Sc3VO4Br4 (Fmm2)

This crystal was modelled from ScOBr (Pmmn) by replacing 25% of the Sc by V in an ordered pattern.

Method
r2SCAN+D3(BJ): meta-GGA DFT (our DFT code), gave the structure
HSE06+D3(BJ): hybrid DFT (VASP), at the r2SCAN+D3(BJ) geometry

Computing times, on virtual CPUs of a shared AMD EPYC server
Method | k-points | One run
r2SCAN+D3(BJ) (our DFT code) | 6×6×6 | 3.7 min on 1 CPU
r2SCAN+D3(BJ)-ATM (our DFT code) | 6×6×6 | 2.6 min on 2 CPUs
HISS (our DFT code) | 3×3×3 | 2 min on 2 CPUs
HSE06+D3(BJ) (VASP) | 3×3×3 | not given
One run is the wall time to compute the 12-atom cell from scratch, at fixed geometry with those k-points, plus any analysis of its bands, orbitals and charges, which differs between methods.

The formation energy's elemental references include the Br2 molecule. Bulk Sc3VO4Br4 was computed with parallel spins. At its relaxed geometry under rVV10, the lower of two antiparallel starts ends within 15 meV per magnetic atom, so the true order is left open.

Structure
The crystal is orthorhombic (Fmm2). Its primitive cell in extended XYZ format, in Å:
12
Lattice="-3.5186 3.8869 0 -3.5186 -3.8869 0 3.5186 0 8.6045" pbc="T T T"
O -3.519 -1.997 0.317
O -3.519 1.997 0.317
O 1.747 0 8.332
O -1.747 0 8.332
V 0 0 0.926
Sc -3.519 0 0.924
Sc -1.759 -1.943 7.695
Sc -1.759 1.943 7.695
Br 0 1.942 5.717
Br 0 -1.942 5.717
Br -5.345 0 2.826
Br -1.692 0 2.826

Properties
Band gap (eV): r2SCAN+D3(BJ) gives 1.13, HSE06+D3(BJ) gives 3.08
Formation energy (eV/atom): r2SCAN+D3(BJ) gives −2.888
Spin moment per atom (μB): r2SCAN+D3(BJ) gives 0.17, HSE06+D3(BJ) gives 0.17
Volume per atom (Å³): r2SCAN+D3(BJ) gives 19.61

In r2SCAN+D3(BJ) the valence edge is mainly V d; the conduction edge is mainly V d. The hybrid HISS in our DFT code disagrees on the band gap, giving 4.06 eV. PBEsol+DMFT in the program w2dynamics has no result, as its Monte Carlo chains stayed in different states.

Stability
At 0 K, r2SCAN+D3(BJ) finds no imaginary vibration at the zone centre. Its r2SCAN+D3(BJ) energy of mixing from ScOBr and VOBr in the Pmmn structure is +9 meV/atom.